Relaxed structures: Ca3AuN

In Ca3AuN, every Ca atom was replaced by Mn, Zr or Sn. Each began in the structure of Ca3AuN, and the atoms and the lattice relaxed within its symmetry.

Ca3AuN (Pm-3m), relaxed in optB86b-vdW (VASP):
{"group": "Pm-3m", "cell": {"a": 4.787}, "sites": [["Au", "1a", 0, 0, 0], ["Ca", "3c", 0, 0.5, 0.5], ["N", "1b", 0.5, 0.5, 0.5]]}

Sn3AuN (Pm-3m), unstable to distortion according to a learned potential, relaxed in r2SCAN (our DFT code):
{"group": "Pm-3m", "cell": {"a": 4.689}, "sites": [["Au", "1a", 0, 0, 0], ["N", "1b", 0.5, 0.5, 0.5], ["Sn", "3c", 0, 0.5, 0.5]]}

Sn3AuN (Pm-3m), unstable to distortion according to a learned potential, relaxed in PBEsol (our DFT code):
{"group": "Pm-3m", "cell": {"a": 4.655}, "sites": [["Au", "1a", 0, 0, 0], ["N", "1b", 0.5, 0.5, 0.5], ["Sn", "3c", 0, 0.5, 0.5]]}

Sn3AuN (Pm-3m), unstable to distortion according to a learned potential, relaxed in optB86b-vdW (VASP):
{"group": "Pm-3m", "cell": {"a": 4.715}, "sites": [["Au", "1a", 0, 0, 0], ["N", "1b", 0.5, 0.5, 0.5], ["Sn", "3c", 0, 0.5, 0.5]]}

Sn3AuN (Pm-3m), unstable to distortion according to a learned potential, relaxed in HSE06 (our DFT code):
{"group": "Pm-3m", "cell": {"a": 4.668}, "sites": [["Au", "1a", 0, 0, 0], ["N", "1b", 0.5, 0.5, 0.5], ["Sn", "3c", 0, 0.5, 0.5]]}
